Crystal record: BaSrSc2Te6 (Cm)

BaSrSc2Te6 was built from BaScTe3 (C2/m) by replacing 50% of the Ba by Sr in an ordered pattern.

Structure relaxed by PBEsol in our DFT code. Also run on that structure: the hybrid HSE06 (our DFT code). Relaxed separately: the machine-learned potential PET-OMat-S.

Computing times, on virtual CPUs of a shared Intel Xeon server
Method | k-points | One run
PBEsol (our DFT code) | 5×5×3 | 2.9 min on 1 CPU
r2SCAN (our DFT code) | 5×5×3 | 2.3 min on 1 CPU
MVS (VASP) | 5×5×3 | not given
HSE06 (our DFT code) | 3×3×2 | 1.7 min on 2 CPUs
PET-OMat-S | n/a | under 1 s on 1 CPU
One run is the wall time to compute the 10-atom cell from scratch, at fixed geometry with those k-points, plus any analysis of its bands, orbitals and charges, which differs between methods.

Spin-orbit coupling is left out of the properties listed below, though the crystal holds Te.

Property | Method and value
Band gap (eV) | PBEsol gives 1.10, HSE06 gives 1.67
Formation energy (eV/atom) | PBEsol gives −1.212, PET-OMat-S gives −1.239
Volume per atom (Å³) | PBEsol gives 35.63, PET-OMat-S gives 38.43
Bulk modulus (GPa) | PBEsol gives 25

In PBEsol the gap is indirect; the valence edge is mainly Te p; the conduction edge is mainly Sc d and Te p.

At 0 K, PBEsol finds no imaginary vibration at the zone centre, though PET-OMat-S finds it unstable against strain.

The crystal is monoclinic (Cm). Its primitive cell in JSON:
{"lattice_angstrom": [[7.6393, -2.8928, -0.0729], [7.6393, 2.8928, -0.0729], [-1.8072, 0.0, 8.0797]], "species": ["Sc", "Sc", "Te", "Te", "Te", "Te", "Te", "Te", "Sr", "Ba"], "fractional": [[0.3458, 0.3458, 0.0902], [0.6526, 0.6526, 0.9085], [0.1578, 0.1578, 0.9422], [0.8395, 0.8395, 0.0588], [0.3509, 0.3509, 0.4278], [0.6449, 0.6449, 0.5661], [0.4579, 0.4579, 0.8353], [0.5446, 0.5446, 0.1795], [0.1354, 0.1354, 0.3396], [0.8707, 0.8707, 0.6519]]}